Relaxed structures: Ir2AgZn5

A uniaxial stress strained Ir2AgZn5 along [100]. Positive strain is tensile. Indices refer to the conventional cell of the ordered crystal (I4/mmm). On the cubic axes of the simpler crystal in which Ag and Zn aren't told apart, [100] is of the type <110>. The atoms and the rest of the lattice relaxed, so that the only stress is the imposed one.

Ir2AgZn5 (I4/mmm), relaxed in r2SCAN (VASP):
{"group": "I4/mmm", "cell": {"a": 5.511, "c": 7.405}, "sites": [["Ag", "2a", 0, 0, 0], ["Ir", "4c", 0, 0.5, 0], ["Zn", "2b", 0, 0, 0.5], ["Zn", "8f", 0.25, 0.25, 0.25]]}

Ir2AgZn5 (I4/mmm), -1% uniaxial strain along [100], relaxed in r2SCAN (VASP):
{"group": "Immm", "cell": {"a": 5.456, "b": 5.513, "c": 7.45}, "sites": [["Ag", "2a", 0, 0, 0], ["Ir", "2b", 0, 0.5, 0.5], ["Ir", "2d", 0, 0.5, 0], ["Zn", "2c", 0, 0, 0.5], ["Zn", "8k", 0.25, 0.25, 0.25]]}

Ir2AgZn5 (I4/mmm), -1% uniaxial strain along [100], relaxed in PBEsol (GPAW):
{"group": "Immm", "cell": {"a": 5.418, "b": 5.474, "c": 7.415}, "sites": [["Ag", "2a", 0, 0, 0], ["Ir", "2b", 0, 0.5, 0.5], ["Ir", "2d", 0, 0.5, 0], ["Zn", "2c", 0, 0, 0.5], ["Zn", "8k", 0.25, 0.25, 0.25]]}

Ir2AgZn5 (I4/mmm), -0.5% uniaxial strain along [100], relaxed in r2SCAN (VASP):
{"group": "Immm", "cell": {"a": 5.483, "b": 5.512, "c": 7.428}, "sites": [["Ag", "2a", 0, 0, 0], ["Ir", "2b", 0, 0.5, 0.5], ["Ir", "2d", 0, 0.5, 0], ["Zn", "2c", 0, 0, 0.5], ["Zn", "8k", 0.25, 0.25, 0.25]]}

Ir2AgZn5 (I4/mmm), -0.5% uniaxial strain along [100], relaxed in PBEsol (GPAW):
{"group": "Immm", "cell": {"a": 5.445, "b": 5.473, "c": 7.392}, "sites": [["Ag", "2a", 0, 0, 0], ["Ir", "2b", 0, 0.5, 0.5], ["Ir", "2d", 0, 0.5, 0], ["Zn", "2c", 0, 0, 0.5], ["Zn", "8k", 0.25, 0.25, 0.25]]}

Ir2AgZn5 (I4/mmm), +0.5% uniaxial strain along [100], relaxed in r2SCAN (VASP):
{"group": "Immm", "cell": {"a": 5.511, "b": 5.538, "c": 7.379}, "sites": [["Ag", "2a", 0, 0, 0], ["Ir", "2b", 0, 0.5, 0.5], ["Ir", "2d", 0, 0.5, 0], ["Zn", "2c", 0, 0, 0.5], ["Zn", "8k", 0.25, 0.25, 0.25]]}

Ir2AgZn5 (I4/mmm), +0.5% uniaxial strain along [100], relaxed in PBEsol (GPAW):
{"group": "Immm", "cell": {"a": 5.472, "b": 5.5, "c": 7.346}, "sites": [["Ag", "2a", 0, 0, 0], ["Ir", "2b", 0, 0.5, 0.5], ["Ir", "2d", 0, 0.5, 0], ["Zn", "2c", 0, 0, 0.5], ["Zn", "8k", 0.25, 0.25, 0.25]]}

Ir2AgZn5 (I4/mmm), +1% uniaxial strain along [100], relaxed in r2SCAN (VASP):
{"group": "Immm", "cell": {"a": 5.514, "b": 5.566, "c": 7.349}, "sites": [["Ag", "2a", 0, 0, 0], ["Ir", "2b", 0, 0.5, 0.5], ["Ir", "2d", 0, 0.5, 0], ["Zn", "2c", 0, 0, 0.5], ["Zn", "8k", 0.25, 0.25, 0.25]]}

Ir2AgZn5 (I4/mmm), +1% uniaxial strain along [100], relaxed in PBEsol (GPAW):
{"group": "Immm", "cell": {"a": 5.472, "b": 5.527, "c": 7.32}, "sites": [["Ag", "2a", 0, 0, 0], ["Ir", "2b", 0, 0.5, 0.5], ["Ir", "2d", 0, 0.5, 0], ["Zn", "2c", 0, 0, 0.5], ["Zn", "8k", 0.25, 0.25, 0.25]]}

Ir2AgZn5 (I4/mmm), +1% uniaxial strain along [100], other dimensions held, relaxed in r2SCAN (VASP):
{"group": "Immm", "cell": {"a": 5.511, "b": 5.566, "c": 7.405}, "sites": [["Ag", "2a", 0, 0, 0], ["Ir", "2b", 0, 0.5, 0.5], ["Ir", "2d", 0, 0.5, 0], ["Zn", "2c", 0, 0, 0.5], ["Zn", "8k", 0.25, 0.25, 0.25]]}

Ir2AgZn5 (I4/mmm), +1% uniaxial strain along [100], other dimensions held, relaxed in PBEsol (GPAW):
{"group": "Immm", "cell": {"a": 5.473, "b": 5.527, "c": 7.369}, "sites": [["Ag", "2a", 0, 0, 0], ["Ir", "2b", 0, 0.5, 0.5], ["Ir", "2d", 0, 0.5, 0], ["Zn", "2c", 0, 0, 0.5], ["Zn", "8k", 0.25, 0.25, 0.25]]}
